Monoclinic Sc5Fe from first principles

The starting structure is a calculated one from the Alexandria database (agm003203735).

Structure relaxed by r2SCAN in our DFT code. Also run on that structure: the hybrid HSE06 (our DFT code). Relaxed separately: PBEsol (our DFT code) and the machine-learned potential MACE-MPA-0.

Computing times, on virtual CPUs of a shared Intel Xeon server
Method | k-points | One run
r2SCAN (our DFT code) | 11×11×5 | 2 min on 2 CPUs
r2SCAN (VASP) | 11×11×5 | not given
PBEsol (our DFT code) | 11×11×5 | 77 s on 2 CPUs
r2SCAN+rVV10 (our DFT code) | 11×11×5 | 72 s on 2 CPUs
MS-PBEl (VASP) | 11×11×5 | not given
HSE06 (our DFT code) | 10×10×5 | 1.7 min on 8 CPUs
MACE-MPA-0 | n/a | under 1 s on 1 CPU
PBEsol+DMFT (w2dynamics) | 12×12×6 | not given
One run is the wall time to compute the 6-atom cell from scratch, at fixed geometry with those k-points, plus any analysis of its bands, orbitals and charges, which differs between methods. DMFT's k-points and times are for primitive cells, which can have fewer atoms, and one run covers its bands and all the iterations of its loop.

The properties listed below are for a state with no moment on Fe. HSE06 tends to make a metal's bands too wide and its moments too large, so a GGA is often nearer to measurement. The density of states is a broadened average over interpolated bands, and can be 20% or more from the value at the Fermi level itself.

data_Sc5Fe
_symmetry_space_group_name_H-M 'C2/m'
_symmetry_Int_Tables_number 12
_cell_length_a 11.144
_cell_length_b 3.248
_cell_length_c 7.729
_cell_angle_alpha 90
_cell_angle_beta 111.95
_cell_angle_gamma 90
loop_
_atom_site_label
_atom_site_fract_x
_atom_site_fract_y
_atom_site_fract_z
Sc1 0 0 0
Sc2 0.3373 0 0.22
Sc3 0.3682 0 0.6295
Fe1 0 0 0.5

At 0 K, PBEsol finds no imaginary vibration at the zone centre. In r2SCAN it is unstable against its elements.

Formation energy (eV/atom): r2SCAN gives 0.036, PBEsol gives −0.046, MACE-MPA-0 gives −0.022
Volume per atom (Å³): r2SCAN gives 21.62, PBEsol gives 20.66, MACE-MPA-0 gives 21.74
Bulk modulus (GPa): PBEsol gives 65, MACE-MPA-0 gives 48
Density of states at E_F (states/eV per atom): r2SCAN gives 1.06, HSE06 gives 0.72, PBEsol gives 1.23
Shear modulus (GPa): PBEsol gives 34, MACE-MPA-0 gives 27
Debye temperature from elasticity (K): PBEsol gives 364, MACE-MPA-0 gives 324
Highest phonon at Γ (cm⁻¹): PBEsol gives 259, MACE-MPA-0 gives 238

It has no band gap in r2SCAN, and the states at the Fermi level are mainly Sc d. It has none in HSE06 either. Dynamical mean-field theory (PBEsol+DMFT in w2dynamics; U = 6.6 eV and J = 0.82 eV on Fe d) describes the paramagnet at 600 K. Such results depend on U and J. The paramagnet is a Fermi liquid. It has a mass enhancement of 1.0 and no large unscreened d moment.